Crystal record: SrLiZn2Ga (Imm2)

SrLiZn2Ga was derived from SrCuZn2Ga (Imm2) by replacing Cu by Li.

Structure relaxed by r2SCAN in our DFT code. Relaxed separately: the hybrid HSE06 (our DFT code).

Computing times, on virtual CPUs of a shared AMD EPYC server
Method | k-points | One run
r2SCAN (our DFT code) | 9×9×9 | 63 s on 1 CPU
r2SCAN+SOC (our DFT code) | 9×9×9 | 3.1 min on 1 CPU
OFR2 (VASP) | 9×9×9 | not given
HSE06 (our DFT code) | 7×7×7 | 61 s on 4 CPUs
HSE12+SOC (our DFT code) | 7×7×7 | 2.9 min on 16 CPUs
One run is the wall time to compute the 5-atom cell from scratch, at fixed geometry with those k-points, plus any analysis of its bands, orbitals and charges, which differs between methods.

A machine-learned potential finds that this structure, once disturbed, distorts and gains at least 13 meV per atom. The plasma energy is the unscreened one, from the bands' slopes on the Fermi surface, which was sampled on a fine grid of its own, and not on the k-mesh. It is not the plasmon's energy, which is shifted by transitions between bands. Among metals that have been measured, Drude fits to optical data mostly come within 10% of such values for simple and noble metals. They are up to about 40% lower for transition metals and their compounds, and lower still for strongly correlated ones. The mean over directions is a root mean square. The product ρλ of resistivity and mean free path follows from the Fermi surface alone, which was sampled on a fine grid of its own, and not on the k-mesh. It assumes one mean free path λ for all electrons, and gives neither ρ nor λ by itself. The smaller it is, the less resistivity a thin film's or wire's surfaces add. As a guide to real films it is rough: among metals that have been measured, fits to resistivity against thickness match it for some, and are larger for most, at times tenfold. The mean over directions is a harmonic one. HSE06 tends to make a metal's bands too wide and its moments too large, so a GGA is often nearer to measurement.

Property | Method and value
Formation energy (eV/atom) | r2SCAN gives −0.220, HSE06 gives −0.187
Volume per atom (Å³) | r2SCAN gives 21.15, HSE06 gives 21.74
Drude plasma energy (mean over directions), in eV | r2SCAN gives 5.34
Resistivity times mean free path, ρλ (mean over directions), in 10⁻¹⁶ Ω m² | r2SCAN gives 13.0

It has no band gap in r2SCAN. It has none in HSE06 or HSE12+SOC either. Local-orbital LDA in the program SIESTA disagrees on the volume per atom, giving 19.29 Å³.

At 0 K, PBEsol in our DFT code finds a vibration that is very soft or unstable.

The crystal is orthorhombic (Imm2). Its primitive cell in extended XYZ format, in Å:
5
Lattice="-4.5073 0 0 0 4.4653 0 2.2537 -2.2327 -5.2544" pbc="T T T"
Li -2.254 2.233 -1.285
Zn 0 0 -3.856
Zn -2.254 0 -2.747
Ga 0 2.233 -2.629
Sr -2.254 2.233 -5.24